Magnetic moments of Na2Li6CrO6 (P63cm)

The starting structure is that of Li8CoO6 (P63cm), with Co replaced by Cr, and the Li on one of its sites replaced by Na.

Method
VASP relaxed the atoms and the lattice in PBE+U, with PBE PAW potentials (Li_sv, O, Na_pv, Cr_pv), a 520 eV cutoff, Gaussian smearing of 0.05 eV, U = 3.7 eV on Cr d and 5×5×2 k-points along the computed cell's own vectors. r2SCAN was run once at that geometry, with no U, from the same starting spins. Its potential for Cr has the 3p shell in the core. The spins are collinear and spin–orbit coupling is left out, so no moment has an orbital part. An atom's moment is the part within a sphere round it, so the atoms' moments needn't add up to the cell's. In a test, such moments on V to Ni lay typically 0.2 to 0.4 μB from measured ordered moments. In a test, a search of spin orders like the one below ended with antiparallel spins for three in four known antiferromagnets, and with parallel ones for seven in eight ferromagnets.

Computing times, on virtual CPUs of a shared Intel Xeon server
Method | k-points | Work | Runs | Total CPU time
PBE+U (VASP) | 5×5×2 | 1 cell of 30 atoms, relaxed | 3 | 58 min
r2SCAN (VASP) | 5×5×2 | 1 cell of 30 atoms, fixed geometry | 1 | 60 min
A total includes any relaxation, mostly from another method's geometry, and further runs for band edges, spin states, other properties or references, whose cells and meshes can differ.

The PBE+U formation energy is against the pure elements, each relaxed by the same method but with no U on Cr. It includes the fitted corrections of Wang et al. (2021) that the Materials Project uses: −0.687 eV for each O and −1.999 eV for each Cr. In a test on known compounds, such values lay typically 0.05 eV per atom from measured enthalpies, and over 0.18 in one case of ten. It doesn't show whether the crystal is stable against other compounds.

Results
Net spin moment of the 30-atom cell: PBE+U gives 4.00 μB, r2SCAN gives 4.00 μB
Formation energy: PBE+U gives −2.021 eV/atom
Volume: PBE+U gives 10.99 Å³ per atom

In PBE+U the state given has parallel spins, and a gap at the computed k-points. Its spins started with sizes of 4 μB on Cr. The crystal was first relaxed from a start with parallel spins, and one other pattern of signs was then tried at that geometry. The first state is the one given. The other had antiparallel spins that cancel, and lay within 1 meV per atom of Cr of it, above or below. So small a difference leaves the true order open. The relaxation kept the symmetry of the atoms and their starting spins. Any distortions of under 0.02 Å were then averaged out.

Structure
The crystal is hexagonal, P63cm (No. 185), with a = 6.014 Å, c = 10.524 Å. These and the sites are of the conventional cell, and the computed one has 30 atoms.

Element | Site | Position | Spin moment in PBE+U (μB) | Spin moment in r2SCAN (μB)
Li | 6c | 0, 0.3037, 0.2618 | 0.00 | 0.00
Li | 6c | 0, 0.6112, 0.1288 | 0.00 | 0.00
O | 6c | 0, 0.2826, 0.4499 | −0.01 | 0.02
O | 4b | 1/3, 2/3, 0.1981 | 0.00 | 0.00
O | 2a | 0, 0, 0.1749 | 0.01 | 0.03
Na | 4b | 1/3, 2/3, 0.4256 | 0.00 | 0.00
Cr | 2a | 0, 0, 0.4981 | 1.96 | 1.84